Relaxed structures: SnSSe

In SnSSe, every Sn atom was replaced by Ge, Zr or Hf. Each began in the structure of SnSSe, and the atoms and the lattice relaxed within its symmetry.

GeSSe (P3m1), relaxed in PBE+D3(BJ) (VASP):
{"group": "P3m1", "cell": {"a": 3.5, "c": 11.737}, "sites": [["Ge", "1a", 0, 0, 0.1244], ["Ge", "1c", "2/3", "1/3", 0.6258], ["S", "1a", 0, 0, 0.7429], ["S", "1b", "1/3", "2/3", 0.5085], ["Se", "1b", "1/3", "2/3", 0.9924], ["Se", "1c", "2/3", "1/3", 0.256]]}

ZrSSe (P3m1), relaxed in PBE+D3(BJ) (VASP):
{"group": "P3m1", "cell": {"a": 3.692, "c": 11.924}, "sites": [["S", "1a", 0, 0, 0.7448], ["S", "1b", "1/3", "2/3", 0.5043], ["Se", "1b", "1/3", "2/3", 0.9896], ["Se", "1c", "2/3", "1/3", 0.261], ["Zr", "1a", 0, 0, 0.1255], ["Zr", "1c", "2/3", "1/3", 0.6247]]}

HfSSe (P3m1), relaxed in PBE+D3(BJ) (VASP):
{"group": "P3m1", "cell": {"a": 3.661, "c": 11.998}, "sites": [["Hf", "1a", 0, 0, 0.1254], ["Hf", "1c", "2/3", "1/3", 0.6248], ["S", "1a", 0, 0, 0.7435], ["S", "1b", "1/3", "2/3", 0.506], ["Se", "1b", "1/3", "2/3", 0.9913], ["Se", "1c", "2/3", "1/3", 0.2591]]}

ZrSSe (P3m1), held on the lattice of SnSSe, relaxed in PBE+D3(BJ) (VASP):
{"group": "P3m1", "cell": {"a": 3.751, "c": 11.865}, "sites": [["S", "1a", 0, 0, 0.7428], ["S", "1b", "1/3", "2/3", 0.506], ["Se", "1b", "1/3", "2/3", 0.9913], ["Se", "1c", "2/3", "1/3", 0.2597], ["Zr", "1a", 0, 0, 0.1257], ["Zr", "1c", "2/3", "1/3", 0.6244]]}
